Relaxed structures: InGaP2

The Ga and In atoms of InGaP2 were arranged in different patterns on the sites that they share. All patterns used one cell of 16 atoms with 8 of these sites, and the atoms and the lattice relaxed.

InGaP2 (P3m1), P3m1 order with 25% unlike pairs, relaxed in LDA (Quantum ESPRESSO):
{"group": "P3m1", "cell": {"a": 3.948, "c": 13.076}, "sites": [["Ga", "1a", 0, 0, 0.2572], ["Ga", "1b", "1/3", "2/3", 0.493], ["In", "1a", 0, 0, 0.7441], ["In", "1b", "1/3", "2/3", 0.0084], ["P", "1a", 0, 0, 0.437], ["P", "1a", 0, 0, 0.9356], ["P", "1b", "1/3", "2/3", 0.2012], ["P", "1b", "1/3", "2/3", 0.6716]]}

InGaP2 (P3m1), P3m1 order with 50% unlike pairs, relaxed in LDA (Quantum ESPRESSO):
{"group": "P3m1", "cell": {"a": 3.948, "c": 6.536}, "sites": [["Ga", "1c", "2/3", "1/3", 0.0002], ["In", "1a", 0, 0, 0.4973], ["P", "1a", 0, 0, 0.1116], ["P", "1c", "2/3", "1/3", 0.6429]]}

InGaP2 (P3m1), P3m1 order with 38% unlike pairs, relaxed in LDA (Quantum ESPRESSO):
{"group": "P3m1", "cell": {"a": 3.948, "c": 26.149}, "sites": [["Ga", "1a", 0, 0, 0.1303], ["Ga", "1c", "2/3", "1/3", 0.2482], ["Ga", "1c", "2/3", "1/3", 0.4983], ["Ga", "1c", "2/3", "1/3", 0.7483], ["In", "1a", 0, 0, 0.3726], ["In", "1a", 0, 0, 0.6226], ["In", "1a", 0, 0, 0.8725], ["In", "1c", "2/3", "1/3", 0.0047], ["P", "1a", 0, 0, 0.041], ["P", "1a", 0, 0, 0.2762], ["P", "1a", 0, 0, 0.5261], ["P", "1a", 0, 0, 0.7761], ["P", "1c", "2/3", "1/3", 0.1583], ["P", "1c", "2/3", "1/3", 0.409], ["P", "1c", "2/3", "1/3", 0.6589], ["P", "1c", "2/3", "1/3", 0.9089]]}

InGaP2 (P3m1), P3m1 order with 12% unlike pairs, relaxed in LDA (Quantum ESPRESSO):
{"group": "P3m1", "cell": {"a": 3.948, "c": 26.161}, "sites": [["Ga", "1a", 0, 0, 0.3783], ["Ga", "1a", 0, 0, 0.6144], ["Ga", "1c", "2/3", "1/3", 0.2605], ["Ga", "1c", "2/3", "1/3", 0.4964], ["In", "1a", 0, 0, 0.1349], ["In", "1a", 0, 0, 0.8709], ["In", "1c", "2/3", "1/3", 0.0029], ["In", "1c", "2/3", "1/3", 0.7388], ["P", "1a", 0, 0, 0.0392], ["P", "1a", 0, 0, 0.2885], ["P", "1a", 0, 0, 0.5245], ["P", "1a", 0, 0, 0.7752], ["P", "1c", "2/3", "1/3", 0.1712], ["P", "1c", "2/3", "1/3", 0.4065], ["P", "1c", "2/3", "1/3", 0.6424], ["P", "1c", "2/3", "1/3", 0.9072]]}
